Computed properties of BaSr3PBr5 (Imm2)

BaSr3PBr5 was built from Sr4BiBr5 (C2/m) by replacing Bi by P, then replacing 25% of the Sr by Ba in an ordered pattern.

Method
VASP relaxed the cell in HSE06, with PBE PAW potentials (P, Br, Sr_sv, Ba_sv_GW), a 520 eV cutoff, Gaussian smearing of 0.02 eV, 25% exact exchange screened at 0.2 1/Å, and energies, forces and stresses corrected to twice the k-points along each axis by r2SCAN's change. A copy was also relaxed with r2SCAN (VASP) and the machine-learned potential MACE-MPA-0+D3(BJ).

Computing times, on virtual CPUs of a shared Intel Xeon server
Method | k-points | One run
HSE06 (VASP) | 3×2×3 | 6 min on 8 CPUs
r2SCAN (VASP) | 6×3×6 | 3.7 min on 4 CPUs
OFR2 (VASP) | 6×3×6 | 7.1 min on 2 CPUs
MACE-MPA-0+D3(BJ) | n/a | under 1 s on 1 CPU
One run is the wall time to compute the 10-atom cell from scratch, at fixed geometry with those k-points, plus any analysis of its bands, orbitals and charges, which differs between methods. Semilocal runs correct the energies, forces and stresses of HSE06 (VASP) for a coarse k-mesh, and a single run's time leaves them out.

The formation energy's elemental references include the Br2 molecule and orthorhombic P. The HSE06 k-mesh is coarse, which can put its gap about 0.1 eV off.

Structure
Orthorhombic, Imm2 (No. 44), with a = 4.613 Å, b = 8.517 Å, c = 18.170 Å
Br 2b (1/2, 0, 0.4943), 4d (0, 0.255, 0.3310), 4d (0, 0.233, 0.6684)
Ba 2a (0, 0, 0.1779)
Sr 2a (0, 0, 0.8296), 4d (0, 0.264, 0.4999)
P 2a (0, 0, 0.9996)

Stability
At 0 K, MACE-MPA-0+D3(BJ) finds no imaginary vibration in a supercell of 40 atoms.

Properties
Property | HSE06 | r2SCAN | MACE-MPA-0+D3(BJ)
Band gap (eV) | 2.74 | 2.22 | n/a
Formation energy (eV/atom) | −2.141 | −2.290 | −2.164
Volume per atom (Å³) | 35.69 | 35.33 | 33.93
Bulk modulus (GPa) | n/a | n/a | 29
Harmonic-mean electron mass (m_e) | n/a | 0.505 | n/a
Harmonic-mean hole mass (m_e) | n/a | 0.98 | n/a

In HSE06 the gap is direct; the valence edge is mainly P p.